Relaxed structures: Hf5S9Se

One point defect at a time was put into Hf5S9Se: S vacancy (site 8 of 9); Se-on-S antisite (site 9 of 9). The perfect cell has 45 atoms. Its lattice was held, and the atoms relaxed.

A neutral S vacancy (site 8 of 9) in Hf5S9Se (P3m1), 45-atom cell, relaxed in PBE+D3(BJ) (GPAW):
{"group": "P31m", "cell": {"a": 6.264, "c": 28.897}, "sites": [["Hf", "3c", 0, 0.615, 0.7994], ["Hf", "3c", 0, 0.6664, 0.5962], ["Hf", "3c", 0, 0.6666, 0.001], ["Hf", "3c", 0, 0.6667, 0.3985], ["Hf", "3c", 0, 0.6667, 0.1997], ["S", "1a", 0, 0, 0.0511], ["S", "1a", 0, 0, 0.25], ["S", "1a", 0, 0, 0.4488], ["S", "2b", "1/3", "2/3", 0.0511], ["S", "2b", "1/3", "2/3", 0.25], ["S", "2b", "1/3", "2/3", 0.4488], ["S", "2b", "1/3", "2/3", 0.8544], ["S", "3c", 0, 0.2987, 0.753], ["S", "3c", 0, 0.3327, 0.9503], ["S", "3c", 0, 0.3333, 0.5469], ["S", "3c", 0, 0.3333, 0.1494], ["S", "3c", 0, 0.3333, 0.3482], ["Se", "1a", 0, 0, 0.6533], ["Se", "2b", "1/3", "2/3", 0.6537]]}

A neutral Se-on-S antisite (site 9 of 9) in Hf5S9Se (P3m1), 45-atom cell, relaxed in PBE+D3(BJ) (GPAW):
{"group": "P31m", "cell": {"a": 6.264, "c": 28.897}, "sites": [["Hf", "3c", 0, 0.3333, 0.8015], ["Hf", "3c", 0, 0.3333, 0.5954], ["Hf", "3c", 0, "1/3", 0.3983], ["Hf", "3c", 0, 0.3333, 0.2004], ["Hf", "3c", 0, 0.3364, 0.0027], ["S", "1a", 0, 0, 0.1501], ["S", "1a", 0, 0, 0.3481], ["S", "1a", 0, 0, 0.546], ["S", "1a", 0, 0, 0.7512], ["S", "2b", "1/3", "2/3", 0.1501], ["S", "2b", "1/3", "2/3", 0.3481], ["S", "2b", "1/3", "2/3", 0.546], ["S", "2b", "1/3", "2/3", 0.7512], ["S", "2b", "1/3", "2/3", 0.9521], ["S", "3c", 0, 0.6662, 0.8517], ["S", "3c", 0, 0.6667, 0.2506], ["S", "3c", 0, 0.6667, 0.4486], ["S", "3c", 0, 0.669, 0.0527], ["Se", "1a", 0, 0, 0.9462], ["Se", "3c", 0, 0.6667, 0.6525]]}
